Relaxed structures: TaNb3S4Se4

In TaNb3S4Se4, one Nb atom in 9 (site 2 of 3) was replaced by V or In. All runs used one cell of 36 atoms, in which the atoms and the lattice relaxed.

TaNb3S4Se4 (P3m1), relaxed in PBE+D3(BJ):
{"group": "P3m1", "cell": {"a": 3.363, "c": 23.963}, "sites": [["Nb", "1a", 0, 0, 0.7568], ["Nb", "1a", 0, 0, 0.9951], ["Nb", "1b", "1/3", "2/3", 0.5054], ["S", "1b", "1/3", "2/3", 0.0596], ["S", "1b", "1/3", "2/3", 0.9309], ["S", "1c", "2/3", "1/3", 0.692], ["S", "1c", "2/3", "1/3", 0.8207], ["Se", "1a", 0, 0, 0.4341], ["Se", "1a", 0, 0, 0.5765], ["Se", "1c", "2/3", "1/3", 0.1721], ["Se", "1c", "2/3", "1/3", 0.3142], ["Ta", "1a", 0, 0, 0.2428]]}

V substituting for Nb (site 2 of 3) in TaNb3S4Se4 (P3m1), 1 in 9, spin-polarized, relaxed in PBE+D3(BJ):
{"group": "P31m", "cell": {"a": 5.809, "c": 23.944}, "sites": [["Nb", "2b", "1/3", "2/3", 0.4946], ["Nb", "3c", 0, 0.3332, 0.2436], ["Nb", "3c", 0, 0.3333, 0.0048], ["S", "1a", 0, 0, 0.0693], ["S", "1a", 0, 0, 0.9402], ["S", "2b", "1/3", "2/3", 0.0693], ["S", "2b", "1/3", "2/3", 0.9402], ["S", "3c", 0, 0.6662, 0.3086], ["S", "3c", 0, 0.6666, 0.1795], ["Se", "3c", 0, 0.3239, 0.4252], ["Se", "3c", 0, 0.3239, 0.5643], ["Se", "3c", 0, 0.6662, 0.6852], ["Se", "3c", 0, 0.6664, 0.8277], ["Ta", "3c", 0, 0.3327, 0.7568], ["V", "1a", 0, 0, 0.4947]]}

In substituting for Nb (site 2 of 3) in TaNb3S4Se4 (P3m1), 1 in 9, relaxed in PBE+D3(BJ):
{"group": "P31m", "cell": {"a": 5.861, "c": 24.076}, "sites": [["In", "1a", 0, 0, 0.4947], ["Nb", "2b", "1/3", "2/3", 0.4935], ["Nb", "3c", 0, 0.3333, 0.0052], ["Nb", "3c", 0, 0.3335, 0.2421], ["S", "1a", 0, 0, 0.0689], ["S", "1a", 0, 0, 0.9413], ["S", "2b", "1/3", "2/3", 0.0688], ["S", "2b", "1/3", "2/3", 0.9413], ["S", "3c", 0, 0.6664, 0.1788], ["S", "3c", 0, 0.6669, 0.3062], ["Se", "3c", 0, 0.3583, 0.4206], ["Se", "3c", 0, 0.3609, 0.5674], ["Se", "3c", 0, 0.6673, 0.8288], ["Se", "3c", 0, 0.6678, 0.6881], ["Ta", "3c", 0, 0.3356, 0.7587]]}
